Pb2Si (P3m1)

Pb2Si was modelled from Ge2Si (P3m1; itself made from Ge by substitution) by replacing Ge by Pb.

The geometry is from r2SCAN (VASP, 500 eV cutoff) under symmetry constraints. Values from PBEsol (Quantum ESPRESSO), the machine-learned potential PET-MAD-S 1.6 and MS0 (VASP) follow a separate relaxation.

Computing times, on virtual CPUs of a shared Intel Xeon server
Method | k-points | One run
r2SCAN (VASP) | 11×11×4 | not given
r2SCAN (GPAW) | 11×11×4 | 2.2 min on 8 CPUs
PBEsol (Quantum ESPRESSO) | 11×11×4 | not given
SCAN (GPAW) | 11×11×4 | 4 min on 6 CPUs
MS0 (VASP) | 11×11×4 | not given
HSE06 (VASP) | 10×10×4 | not given
PET-MAD-S 1.6 | n/a | under 1 s on 1 CPU
One run is the wall time to compute the 6-atom cell from scratch, at fixed geometry with those k-points, plus any analysis of its bands, orbitals and charges, which differs between methods. HSE06 (VASP) takes its exact exchange from every second k-point along each axis.

A machine-learned potential finds that this structure, once disturbed, distorts and gains at least 35 meV per atom. MS0 is the first meta-GGA “made simple”. The density of states is a broadened average over interpolated bands, and can be 20% or more from the value at the Fermi level itself.

Property | Method and value
Formation energy (eV/atom) | r2SCAN gives 0.370, PBEsol gives 0.443, PET-MAD-S 1.6 gives 0.388, MS0 gives 0.442
Volume per atom (Å³) | r2SCAN gives 33.71, PBEsol gives 33.15, PET-MAD-S 1.6 gives 33.87, MS0 gives 33.26
Bulk modulus (GPa) | PBEsol gives 40, PET-MAD-S 1.6 gives 41
Density of states at E_F (states/eV per atom) | r2SCAN gives 0.19, PBEsol gives 0.21, MS0 gives 0.17
Shear modulus (GPa) | PBEsol gives 15, PET-MAD-S 1.6 gives 16
Debye temperature from elasticity (K) | PBEsol gives 148, PET-MAD-S 1.6 gives 151
Highest phonon at Γ (cm⁻¹) | PET-MAD-S 1.6 gives 287

It has no band gap in r2SCAN. It has none in HSE06 either.

At 0 K, local-orbital PBEsol in the program SIESTA finds no imaginary vibration at the zone centre. In r2SCAN it is unstable against its elements.

The crystal is trigonal (P3m1). Its primitive cell in POSCAR format:
Pb2Si
1.0
4.5207 0 0
-2.2603 3.915 0
0 0 11.4274
Si Pb
2 4
Direct
0.6667 0.3333 0.9266
0 0 0.2388
0 0 0.0017
0.6667 0.3333 0.6936
0.3333 0.6667 0.5766
0.3333 0.6667 0.3126